Sc6IrO12 (R-3)

The starting structure is a calculated one from the Alexandria database (agm006089918).

How was it computed?
The geometry is from r2SCAN (our DFT code, 500 eV cutoff) under symmetry constraints. Single-point runs followed with G0W0@r2SCAN (VASP) and AM05+SOC (VASP). Values from PBEsol (our DFT code) follow a separate relaxation.

Computing times, on virtual CPUs of a shared AMD EPYC server
Method | k-points | One run
r2SCAN (our DFT code) | 5×5×5 | 1.8 min on 1 CPU
PBEsol (our DFT code) | 5×5×5 | 83 s on 1 CPU
AM05+SOC (VASP) | 5×5×5 | not given
SCAN+rVV10 (VASP) | 5×5×5 | not given
B3LYP (VASP) | 3×3×3 | not given
HSE06 (our DFT code) | 5×5×5 | 97 s on 8 CPUs
G0W0@r2SCAN (VASP) | 3×3×3 | not given
evGW0@r2SCAN (VASP) | 2×2×2 | not given
One run is the wall time to compute the 19-atom cell from scratch, at fixed geometry with those k-points, plus any analysis of its bands, orbitals and charges, which differs between methods.

The G0W0@r2SCAN k-mesh misses a band edge, which was reached by a step of 0.08 eV along the r2SCAN bands. The spins were started parallel, and another order may lie lower.

Where are the atoms?
Trigonal, R-3 (No. 148, hexagonal axes), with a = 9.236 Å, c = 8.721 Å
O 18f (0.1880, 0.0272, 0.118), 18f (0.1925, 0.2177, 0.395)
Sc 18f (0.1178, 0.4168, 0.027)
Ir 3a (0, 0, 0)

Sc has 7 O at 2.04 to 2.66 Å; Ir has 6 O at 1.93 Å.

What does the calculation predict?
Property | Method and value
Band gap (eV) | r2SCAN gives 0.86, G0W0@r2SCAN gives 1.84, PBEsol gives 0.30, AM05+SOC gives 0.18
Formation energy (eV/atom) | r2SCAN gives −3.205, PBEsol gives −3.009
Spin moment per atom (μB) | r2SCAN gives 0.16, PBEsol gives 0.16, AM05+SOC gives 0.13
Volume per atom (Å³) | r2SCAN gives 11.30, PBEsol gives 11.16
Bulk modulus (GPa) | PBEsol gives 173
Shear modulus (GPa) | PBEsol gives 72
Debye temperature from elasticity (K) | PBEsol gives 561

In r2SCAN the valence edge is mainly O p and Ir d; the conduction edge is mainly Ir d and O p. The self-consistent evGW0@r2SCAN in the program VASP gives a band gap of 2.14 eV. mBJ in the program VASP has no result, as it failed a test of convergence.

What is known of its stability?
At 0 K, r2SCAN finds no imaginary vibration at the zone centre.